Relaxed structures: HfNb17N18

A second Hf atom was put on Nb sites at different distances from the first, in Hf-doped NbN. All runs used one cell of 36 atoms, in which the atoms and the lattice relaxed.

HfNb17N18 (Imm2), relaxed in r2SCAN:
{"group": "Imm2", "cell": {"a": 8.717, "b": 8.718, "c": 10.341}, "sites": [["Hf", "2a", 0, 0, 0.8331], ["N", "2a", 0, 0, 0.2512], ["N", "2b", 0, 0.5, 0.5017], ["N", "4c", 0.1672, 0.5, 0.7509], ["N", "4c", 0.1687, 0, 0.0012], ["N", "4d", 0, 0.1665, 0.501], ["N", "4d", 0, 0.3329, 0.2511], ["N", "8e", 0.166, 0.3334, 0.0011], ["N", "8e", 0.1686, 0.1687, 0.7506], ["Nb", "2b", 0, 0.5, 0.0831], ["Nb", "4c", 0.1654, 0.5, 0.3329], ["Nb", "4c", 0.1666, 0, 0.5819], ["Nb", "4d", 0, 0.1675, 0.0841], ["Nb", "4d", 0, 0.3344, 0.8336], ["Nb", "8e", 0.1666, 0.1667, 0.3326], ["Nb", "8e", 0.1669, 0.3333, 0.5832]]}

HfNb17N18 (Imm2), relaxed in PBEsol:
{"group": "Imm2", "cell": {"a": 8.66, "b": 8.661, "c": 10.277}, "sites": [["Hf", "2a", 0, 0, 0.8333], ["N", "2a", 0, 0, 0.4155], ["N", "2b", 0, 0.5, 0.6652], ["N", "4c", 0.1665, 0, 0.1658], ["N", "4c", 0.1672, 0.5, 0.9158], ["N", "4d", 0, 0.1689, 0.6653], ["N", "4d", 0, 0.3326, 0.4159], ["N", "8e", 0.1666, 0.334, 0.1657], ["N", "8e", 0.1687, 0.1688, 0.9163], ["Nb", "2b", 0, 0.5, 0.0835], ["Nb", "4c", 0.1658, 0.5, 0.3332], ["Nb", "4c", 0.1674, 0, 0.5824], ["Nb", "4d", 0, 0.1668, 0.0846], ["Nb", "4d", 0, 0.3345, 0.8337], ["Nb", "8e", 0.1666, 0.1665, 0.3339], ["Nb", "8e", 0.1667, 0.3331, 0.5833]]}

HfNb8N9 (Imm2), close pair, relaxed in r2SCAN:
{"group": "Imm2", "cell": {"a": 8.718, "b": 8.718, "c": 10.38}, "sites": [["Hf", "4c", 0.168, 0, 0.9992], ["N", "2a", 0, 0, 0.3329], ["N", "2b", 0, 0.5, 0.0825], ["N", "4c", 0.1663, 0, 0.5822], ["N", "4c", 0.1667, 0.5, 0.8324], ["N", "4d", 0, 0.17, 0.0832], ["N", "4d", 0, 0.3344, 0.3322], ["N", "8e", 0.1649, 0.3314, 0.5834], ["N", "8e", 0.1668, 0.168, 0.8322], ["Nb", "2a", 0, 0, 0.7468], ["Nb", "2b", 0, 0.5, 0.4992], ["Nb", "4c", 0.1659, 0.5, 0.2485], ["Nb", "4d", 0, 0.1668, 0.5009], ["Nb", "4d", 0, 0.3328, 0.7497], ["Nb", "8e", 0.1665, 0.3345, 0.0006], ["Nb", "8e", 0.1665, 0.167, 0.2511]]}

HfNb8N9 (Imm2), close pair, relaxed in PBEsol:
{"group": "Imm2", "cell": {"a": 8.661, "b": 8.664, "c": 10.313}, "sites": [["Hf", "4c", 0.1677, 0, 0.9992], ["N", "2a", 0, 0, 0.3329], ["N", "2b", 0, 0.5, 0.0828], ["N", "4c", 0.1663, 0, 0.5823], ["N", "4c", 0.1667, 0.5, 0.8324], ["N", "4d", 0, 0.1706, 0.0838], ["N", "4d", 0, 0.3345, 0.3324], ["N", "8e", 0.1648, 0.3311, 0.5837], ["N", "8e", 0.1668, 0.1682, 0.8319], ["Nb", "2a", 0, 0, 0.7469], ["Nb", "2b", 0, 0.5, 0.4993], ["Nb", "4c", 0.1661, 0.5, 0.2485], ["Nb", "4d", 0, 0.1666, 0.5007], ["Nb", "4d", 0, 0.3329, 0.7496], ["Nb", "8e", 0.1665, 0.1671, 0.2508], ["Nb", "8e", 0.1666, 0.3345, 0.0005]]}

HfNb8N9 (C2), middle pair, relaxed in r2SCAN:
{"group": "C2", "cell": {"a": 12.329, "b": 10.378, "c": 8.719, "beta": 134.99}, "sites": [["Hf", "4c", 0.1666, 0, 0.0002], ["N", "2a", 0, 0.9164, 0], ["N", "2b", 0, 0.668, 0.5], ["N", "4c", 0.0001, 0.6672, 0.1674], ["N", "4c", 0.0015, 0.9173, 0.3366], ["N", "4c", 0.1647, 0.4174, 0.9999], ["N", "4c", 0.1648, 0.4164, 0.6631], ["N", "4c", 0.1661, 0.4171, 0.3326], ["N", "4c", 0.1668, 0.1675, 0.8314], ["N", "4c", 0.1669, 0.1679, 0.4996], ["N", "4c", 0.167, 0.168, 0.1696], ["Nb", "2a", 0, 0.4991, 0], ["Nb", "2b", 0, 0.2501, 0.5], ["Nb", "4c", 0.0007, 0.2515, 0.1672], ["Nb", "4c", 0.0012, 0.4999, 0.3346], ["Nb", "4c", 0.1657, 0.7502, 0.8323], ["Nb", "4c", 0.1665, 0.7503, 0.5001], ["Nb", "4c", 0.1666, 0.9994, 0.6654], ["Nb", "4c", 0.1666, 0.7491, 0.1663], ["Nb", "4c", 0.1678, 0.0004, 0.3358]]}

HfNb8N9 (C2), middle pair, relaxed in PBEsol:
{"group": "C2", "cell": {"a": 12.251, "b": 10.311, "c": 8.662, "beta": 134.98}, "sites": [["Hf", "4c", 0.1665, 0.3331, 0.9999], ["N", "2a", 0, 0.4175, 0], ["N", "2b", 0, 0.1655, 0.5], ["N", "4c", 0.0019, 0.4171, 0.3372], ["N", "4c", 0.0027, 0.1651, 0.1696], ["N", "4c", 0.1644, 0.6655, 0.8313], ["N", "4c", 0.1645, 0.9162, 0.9999], ["N", "4c", 0.1646, 0.9164, 0.663], ["N", "4c", 0.1664, 0.9164, 0.3325], ["N", "4c", 0.1673, 0.6657, 0.5004], ["N", "4c", 0.1673, 0.6662, 0.1673], ["Nb", "2a", 0, 0.834, 0], ["Nb", "2b", 0, 0.5831, 0.5], ["Nb", "4c", 0.0001, 0.584, 0.8335], ["Nb", "4c", 0.001, 0.8339, 0.3344], ["Nb", "4c", 0.1665, 0.083, 0.4999], ["Nb", "4c", 0.1665, 0.0829, 0.8324], ["Nb", "4c", 0.1666, 0.0818, 0.1672], ["Nb", "4c", 0.1666, 0.3334, 0.6656], ["Nb", "4c", 0.1678, 0.333, 0.3355]]}

HfNb8N9 (I41md), far pair, relaxed in r2SCAN:
{"group": "I4_1md", "cell": {"a": 8.718, "c": 10.379}, "sites": [["Hf", "4a", 0, 0, 0.9172], ["N", "4a", 0, 0, 0.335], ["N", "8b", 0, 0.1668, 0.5833], ["N", "8b", 0, 0.3309, 0.3346], ["N", "16c", 0.1679, 0.3315, 0.0838], ["Nb", "8b", 0, 0.1662, 0.1679], ["Nb", "8b", 0, 0.3345, 0.9161], ["Nb", "16c", 0.1668, 0.167, 0.4163]]}

HfNb8N9 (I41md), far pair, relaxed in PBEsol:
{"group": "I4_1md", "cell": {"a": 8.663, "c": 10.311}, "sites": [["Hf", "4a", 0, 0, 0.9172], ["N", "4a", 0, 0, 0.3349], ["N", "8b", 0, 0.1668, 0.5833], ["N", "8b", 0, 0.3308, 0.3348], ["N", "16c", 0.168, 0.3312, 0.0835], ["Nb", "8b", 0, 0.1662, 0.1679], ["Nb", "8b", 0, 0.3343, 0.9161], ["Nb", "16c", 0.1667, 0.1669, 0.4165]]}
